CaAl2Ga2O7 (P-1)

CaAl2Ga2O7 was built from CaGa4O7 (C2/c) by replacing 50% of the Ga by Al in an ordered pattern.

How was it computed?
Our DFT code relaxed the cell in PBE, with our DFT code's soft PAW datasets, plane waves to 420 eV, Gaussian smearing of 0.02 eV. That geometry also served for the hybrid HSE06@PBE (GPAW). A copy was also relaxed with the machine-learned potential MACE-MPA-0+D3(BJ).

Computing times, on virtual CPUs of a shared Intel Xeon (Granite Rapids) server
Method | k-points | One run
PBE (our DFT code) | 4×3×3 | not given
SCAN (GPAW) | 4×3×3 | 35 min on 8 CPUs
HSE06@PBE (GPAW) | 2×2×2 | 4.8 min on 4 CPUs
MACE-MPA-0+D3(BJ) | n/a | under 1 s on 1 CPU
One run is the wall time to compute the 24-atom cell from scratch, at fixed geometry with those k-points, plus any analysis of its bands, orbitals and charges, which differs between methods.

What does the calculation predict?
Property | Method and value
Band gap (eV) | PBE gives 3.20, HSE06@PBE gives 4.88
Formation energy (eV/atom) | PBE gives −2.551, MACE-MPA-0+D3(BJ) gives −2.777
Volume per atom (Å³) | PBE gives 13.39, MACE-MPA-0+D3(BJ) gives 13.14
Bulk modulus (GPa) | PBE gives 108, MACE-MPA-0+D3(BJ) gives 105

In PBE the gap is direct; the valence edge is mainly O p; the conduction edge is mainly O s and Ga s. r2SCAN+D4 in our DFT code has no result, as its dispersion term jumps near this geometry.

What is known of its stability?
At 0 K, PBE finds no imaginary vibration at the zone centre. Its PBE energy of mixing from CaGa4O7 and CaAl4O7 in the C2/c structure is +4 meV/atom.

Where are the atoms?
Triclinic, P-1 (No. 2), with a = 5.586 Å, b = 7.949 Å, c = 8.001 Å, α = 69.5°, β = 77.8°, γ = 77.5°
O 2i (0.249, 0.038, 0.971), 2i (0.640, 0.131, 0.645), 2i (0.146, 0.627, 0.136), 2i (0.096, 0.324, 0.447), 2i (0.581, 0.447, 0.321), 2i (0.412, 0.249, 0.142), 2i (0.928, 0.129, 0.253)
Ca 2i (0.249, 0.298, 0.706)
Ga 2i (0.812, 0.252, 0.428), 2i (0.755, 0.184, 0.056)
Al 2i (0.312, 0.419, 0.256), 2i (0.253, 0.060, 0.183)